Relaxed structures: HfTi3Si4

In HfTi3Si4, every Ti atom was replaced by Co, Zr or Ta. Each began in the structure of HfTi3Si4, and the atoms and the lattice relaxed within its symmetry.

HfTi3Si4 (Pm), relaxed in LDA (VASP):
{"group": "Pm", "cell": {"a": 6.514, "b": 3.631, "c": 10.001, "beta": 90.06}, "sites": [["Hf", "1a", 0.1772, 0, 0.0647], ["Hf", "1b", 0.3263, 0.5, 0.8135], ["Si", "1a", 0.0304, 0, 0.8176], ["Si", "1a", 0.0426, 0, 0.3281], ["Si", "1a", 0.5419, 0, 0.4249], ["Si", "1a", 0.5609, 0, 0.9294], ["Si", "1b", 0.4556, 0.5, 0.5672], ["Si", "1b", 0.4712, 0.5, 0.0772], ["Si", "1b", 0.9482, 0.5, 0.1827], ["Si", "1b", 0.9491, 0.5, 0.6723], ["Ti", "1a", 0.175, 0, 0.5645], ["Ti", "1a", 0.6726, 0, 0.6826], ["Ti", "1a", 0.6788, 0, 0.1889], ["Ti", "1b", 0.322, 0.5, 0.3145], ["Ti", "1b", 0.8191, 0.5, 0.4349], ["Ti", "1b", 0.829, 0.5, 0.9371]]}

HfZr3Si4 (Pm), relaxed in LDA (VASP):
{"group": "Pm", "cell": {"a": 6.882, "b": 3.749, "c": 10.466, "beta": 90.0}, "sites": [["Hf", "1a", 0.8244, 0, 0.0622], ["Hf", "1b", 0.6765, 0.5, 0.8133], ["Si", "1a", 0.4569, 0, 0.4311], ["Si", "1a", 0.4598, 0, 0.9298], ["Si", "1a", 0.9553, 0, 0.8206], ["Si", "1a", 0.9566, 0, 0.3185], ["Si", "1b", 0.0415, 0.5, 0.6813], ["Si", "1b", 0.0418, 0.5, 0.1796], ["Si", "1b", 0.5426, 0.5, 0.5705], ["Si", "1b", 0.5455, 0.5, 0.0686], ["Zr", "1a", 0.3239, 0, 0.6879], ["Zr", "1a", 0.325, 0, 0.1864], ["Zr", "1a", 0.8236, 0, 0.5635], ["Zr", "1b", 0.1749, 0.5, 0.437], ["Zr", "1b", 0.1762, 0.5, 0.9373], ["Zr", "1b", 0.6755, 0.5, 0.3124]]}

HfTa3Si4 (Pm), relaxed in LDA (VASP):
{"group": "Pm", "cell": {"a": 6.478, "b": 3.751, "c": 9.997, "beta": 90.06}, "sites": [["Hf", "1a", 0.1777, 0, 0.065], ["Hf", "1b", 0.3266, 0.5, 0.8138], ["Si", "1a", 0.038, 0, 0.8163], ["Si", "1a", 0.0415, 0, 0.3229], ["Si", "1a", 0.5415, 0, 0.4292], ["Si", "1a", 0.554, 0, 0.9309], ["Si", "1b", 0.4546, 0.5, 0.5663], ["Si", "1b", 0.4655, 0.5, 0.0732], ["Si", "1b", 0.9513, 0.5, 0.6774], ["Si", "1b", 0.9535, 0.5, 0.1829], ["Ta", "1a", 0.1749, 0, 0.5629], ["Ta", "1a", 0.673, 0, 0.683], ["Ta", "1a", 0.679, 0, 0.19], ["Ta", "1b", 0.3214, 0.5, 0.3136], ["Ta", "1b", 0.8191, 0.5, 0.4366], ["Ta", "1b", 0.8284, 0.5, 0.936]]}

HfZr3Si4 (Pm), held on the lattice of HfTi3Si4, relaxed in LDA (VASP):
{"group": "Pm", "cell": {"a": 6.514, "b": 3.631, "c": 10.001, "beta": 90.06}, "sites": [["Hf", "1a", 0.1742, 0, 0.0625], ["Hf", "1b", 0.3248, 0.5, 0.8131], ["Si", "1a", 0.0434, 0, 0.3181], ["Si", "1a", 0.0441, 0, 0.8199], ["Si", "1a", 0.54, 0, 0.9305], ["Si", "1a", 0.5432, 0, 0.4316], ["Si", "1b", 0.4549, 0.5, 0.0681], ["Si", "1b", 0.4577, 0.5, 0.5698], ["Si", "1b", 0.9581, 0.5, 0.1803], ["Si", "1b", 0.9586, 0.5, 0.6817], ["Zr", "1a", 0.1752, 0, 0.5635], ["Zr", "1a", 0.6739, 0, 0.1864], ["Zr", "1a", 0.675, 0, 0.6878], ["Zr", "1b", 0.3259, 0.5, 0.3126], ["Zr", "1b", 0.8247, 0.5, 0.9371], ["Zr", "1b", 0.8263, 0.5, 0.437]]}
